Relaxed structures: V4FeW3

Shear strain was applied to V4FeW3 between [110] and [001]. The strain is the decrease of the right angle between them, in hundredths of a radian. Only the atoms relaxed in the strained cells.

V4FeW3 (Im-3m), relaxed in AM05 (VASP):
{"group": "Im-3m", "cell": {"a": 5.992}, "sites": [["Fe", "2a", 0, 0, 0], ["V", "8c", 0.25, 0.25, 0.25], ["W", "6b", 0, 0, 0.5]]}

V4FeW3 (Im-3m), relaxed in WC (SIESTA):
{"group": "Im-3m", "cell": {"a": 6.028}, "sites": [["Fe", "2a", 0, 0, 0], ["V", "8c", 0.25, 0.25, 0.25], ["W", "6b", 0, 0, 0.5]]}

V4FeW3 (Im-3m), +1.8% shear strain between [110] and [001], relaxed in r2SCAN (our DFT code):
{"group": "C2/m", "cell": {"a": 6.04, "b": 8.542, "c": 5.187, "beta": 124.58}, "sites": [["Fe", "2d", 0, 0.5, 0.5], ["V", "2a", 0, 0, 0], ["V", "2b", 0, 0.5, 0], ["V", "4f", 0.25, 0.25, 0.5], ["W", "2c", 0, 0, 0.5], ["W", "4e", 0.25, 0.25, 0]]}

V4FeW3 (Im-3m), +1.8% shear strain between [110] and [001], relaxed in PBEsol (our DFT code):
{"group": "C2/m", "cell": {"a": 6.005, "b": 8.492, "c": 5.156, "beta": 124.58}, "sites": [["Fe", "2d", 0, 0.5, 0.5], ["V", "2a", 0, 0, 0], ["V", "2b", 0, 0.5, 0], ["V", "4f", 0.25, 0.25, 0.5], ["W", "2c", 0, 0, 0.5], ["W", "4e", 0.25, 0.25, 0]]}

V4FeW3 (Im-3m), +1.8% shear strain between [110] and [001], relaxed in AM05 (VASP):
{"group": "C2/m", "cell": {"a": 5.992, "b": 8.474, "c": 5.145, "beta": 124.58}, "sites": [["Fe", "2d", 0, 0.5, 0.5], ["V", "2a", 0, 0, 0], ["V", "2b", 0, 0.5, 0], ["V", "4f", 0.25, 0.25, 0.5], ["W", "2c", 0, 0, 0.5], ["W", "4e", 0.25, 0.25, 0]]}

V4FeW3 (Im-3m), +1.8% shear strain between [110] and [001], relaxed in HSE06 (our DFT code):
{"group": "C2/m", "cell": {"a": 6.026, "b": 8.522, "c": 5.174, "beta": 124.58}, "sites": [["Fe", "2d", 0, 0.5, 0.5], ["V", "2a", 0, 0, 0], ["V", "2b", 0, 0.5, 0], ["V", "4f", 0.25, 0.25, 0.5], ["W", "2c", 0, 0, 0.5], ["W", "4e", 0.25, 0.25, 0]]}

V4FeW3 (Im-3m), +1.8% shear strain between [110] and [001], relaxed in WC (SIESTA):
{"group": "C2/m", "cell": {"a": 6.028, "b": 8.525, "c": 5.176, "beta": 124.58}, "sites": [["Fe", "2d", 0, 0.5, 0.5], ["V", "2a", 0, 0, 0], ["V", "2b", 0, 0.5, 0], ["V", "4f", 0.25, 0.25, 0.5], ["W", "2c", 0, 0, 0.5], ["W", "4e", 0.25, 0.25, 0]]}

V4FeW3 (Im-3m), +3.6% shear strain between [110] and [001], relaxed in r2SCAN (our DFT code):
{"group": "C2/m", "cell": {"a": 6.041, "b": 8.542, "c": 5.142, "beta": 123.88}, "sites": [["Fe", "2d", 0, 0.5, 0.5], ["V", "2a", 0, 0, 0], ["V", "2b", 0, 0.5, 0], ["V", "4f", 0.25, 0.25, 0.5], ["W", "2c", 0, 0, 0.5], ["W", "4e", 0.25, 0.25, 0]]}

V4FeW3 (Im-3m), +3.6% shear strain between [110] and [001], relaxed in PBEsol (our DFT code):
{"group": "C2/m", "cell": {"a": 6.006, "b": 8.492, "c": 5.112, "beta": 123.88}, "sites": [["Fe", "2d", 0, 0.5, 0.5], ["V", "2a", 0, 0, 0], ["V", "2b", 0, 0.5, 0], ["V", "4f", 0.25, 0.25, 0.5], ["W", "2c", 0, 0, 0.5], ["W", "4e", 0.25, 0.25, 0]]}

V4FeW3 (Im-3m), +3.6% shear strain between [110] and [001], relaxed in AM05 (VASP):
{"group": "C2/m", "cell": {"a": 5.993, "b": 8.474, "c": 5.101, "beta": 123.88}, "sites": [["Fe", "2d", 0, 0.5, 0.5], ["V", "2a", 0, 0, 0], ["V", "2b", 0, 0.5, 0], ["V", "4f", 0.25, 0.25, 0.5], ["W", "2c", 0, 0, 0.5], ["W", "4e", 0.25, 0.25, 0]]}

V4FeW3 (Im-3m), +3.6% shear strain between [110] and [001], relaxed in HSE06 (our DFT code):
{"group": "C2/m", "cell": {"a": 6.027, "b": 8.522, "c": 5.13, "beta": 123.88}, "sites": [["Fe", "2d", 0, 0.5, 0.5], ["V", "2a", 0, 0, 0], ["V", "2b", 0, 0.5, 0], ["V", "4f", 0.25, 0.25, 0.5], ["W", "2c", 0, 0, 0.5], ["W", "4e", 0.25, 0.25, 0]]}

V4FeW3 (Im-3m), +3.6% shear strain between [110] and [001], relaxed in WC (SIESTA):
{"group": "C2/m", "cell": {"a": 6.029, "b": 8.525, "c": 5.132, "beta": 123.88}, "sites": [["Fe", "2d", 0, 0.5, 0.5], ["V", "2a", 0, 0, 0], ["V", "2b", 0, 0.5, 0], ["V", "4f", 0.25, 0.25, 0.5], ["W", "2c", 0, 0, 0.5], ["W", "4e", 0.25, 0.25, 0]]}

V4FeW3 (Im-3m), +5.4% shear strain between [110] and [001], relaxed in r2SCAN (our DFT code):
{"group": "C2/m", "cell": {"a": 6.042, "b": 8.542, "c": 5.098, "beta": 123.19}, "sites": [["Fe", "2d", 0, 0.5, 0.5], ["V", "2a", 0, 0, 0], ["V", "2b", 0, 0.5, 0], ["V", "4f", 0.25, 0.25, 0.5], ["W", "2c", 0, 0, 0.5], ["W", "4e", 0.25, 0.25, 0]]}

V4FeW3 (Im-3m), +5.4% shear strain between [110] and [001], relaxed in PBEsol (our DFT code):
{"group": "C2/m", "cell": {"a": 6.007, "b": 8.492, "c": 5.068, "beta": 123.19}, "sites": [["Fe", "2d", 0, 0.5, 0.5], ["V", "2a", 0, 0, 0], ["V", "2b", 0, 0.5, 0], ["V", "4f", 0.25, 0.25, 0.5], ["W", "2c", 0, 0, 0.5], ["W", "4e", 0.25, 0.25, 0]]}

V4FeW3 (Im-3m), +5.4% shear strain between [110] and [001], relaxed in AM05 (VASP):
{"group": "C2/m", "cell": {"a": 5.994, "b": 8.474, "c": 5.057, "beta": 123.19}, "sites": [["Fe", "2d", 0, 0.5, 0.5], ["V", "2a", 0, 0, 0], ["V", "2b", 0, 0.5, 0], ["V", "4f", 0.25, 0.25, 0.5], ["W", "2c", 0, 0, 0.5], ["W", "4e", 0.25, 0.25, 0]]}

V4FeW3 (Im-3m), +5.4% shear strain between [110] and [001], relaxed in HSE06 (our DFT code):
{"group": "C2/m", "cell": {"a": 6.028, "b": 8.522, "c": 5.086, "beta": 123.19}, "sites": [["Fe", "2d", 0, 0.5, 0.5], ["V", "2a", 0, 0, 0], ["V", "2b", 0, 0.5, 0], ["V", "4f", 0.25, 0.25, 0.5], ["W", "2c", 0, 0, 0.5], ["W", "4e", 0.25, 0.25, 0]]}

V4FeW3 (Im-3m), +5.4% shear strain between [110] and [001], relaxed in WC (SIESTA):
{"group": "C2/m", "cell": {"a": 6.03, "b": 8.525, "c": 5.088, "beta": 123.19}, "sites": [["Fe", "2d", 0, 0.5, 0.5], ["V", "2a", 0, 0, 0], ["V", "2b", 0, 0.5, 0], ["V", "4f", 0.25, 0.25, 0.5], ["W", "2c", 0, 0, 0.5], ["W", "4e", 0.25, 0.25, 0]]}
